Relaxed structures: YTiGe

Films of YTiGe with (100) faces were cut to different thicknesses. Each has the bulk's composition, and bare surfaces. The in-plane lattice was held at the bulk's, and all atoms relaxed.

The (100) surface of YTiGe (P4/nmm), 4.0 Å film, relaxed in PBEsol (VASP):
6
Lattice="4.0106 0 0 0 7.5848 0 0 0 15.0053" pbc="T T F"
Y 0 2.682 6.448
Ti 2.005 7.432 6.58
Ge 0 5.719 6.758
Ge 2.005 1.866 8.248
Ti 0 0.153 8.425
Y 2.005 4.903 8.557

The (100) surface of YTiGe (P4/nmm), 6.0 Å film, relaxed in PBEsol (VASP):
9
Lattice="4.0106 0 0 0 7.5848 0 0 0 17.0106" pbc="T T F"
Y 0 2.614 6.498
Ge 0 5.814 6.558
Ti 2.005 7.476 6.592
Ti 0 0.077 8.505
Ge 2.005 1.869 8.505
Y 2.005 4.935 8.505
Ti 2.005 7.476 10.418
Y 0 2.614 10.512
Ge 0 5.814 10.453

The (100) surface of YTiGe (P4/nmm), 8.0 Å film, relaxed in PBEsol (VASP):
12
Lattice="4.0106 0 0 0 7.5848 0 0 0 19.0158" pbc="T T F"
Y 0 2.589 6.494
Ge 0 5.696 6.62
Ti 2.005 7.369 6.639
Ge 2.005 1.823 8.388
Y 2.005 4.909 8.576
Ti 0 7.55 8.55
Y 0 2.676 10.44
Ti 2.005 0.035 10.466
Ge 0 5.762 10.628
Ti 0 0.216 12.376
Ge 2.005 1.889 12.396
Y 2.005 4.996 12.522

The (100) surface of YTiGe (P4/nmm), 10.0 Å film, relaxed in PBEsol (VASP):
15
Lattice="4.0106 0 0 0 7.5848 0 0 0 21.0211" pbc="T T F"
Y 0 2.598 6.492
Ge 0 5.8 6.594
Ti 2.005 7.447 6.641
Ge 2.005 1.875 8.43
Y 2.005 4.935 8.529
Ti 0 0.053 8.585
Ti 2.005 0.062 10.511
Y 0 2.63 10.511
Ge 0 5.749 10.511
Ti 0 0.053 12.436
Y 2.005 4.935 12.492
Ge 2.005 1.875 12.591
Ge 0 5.8 14.427
Ti 2.005 7.447 14.38
Y 0 2.598 14.529
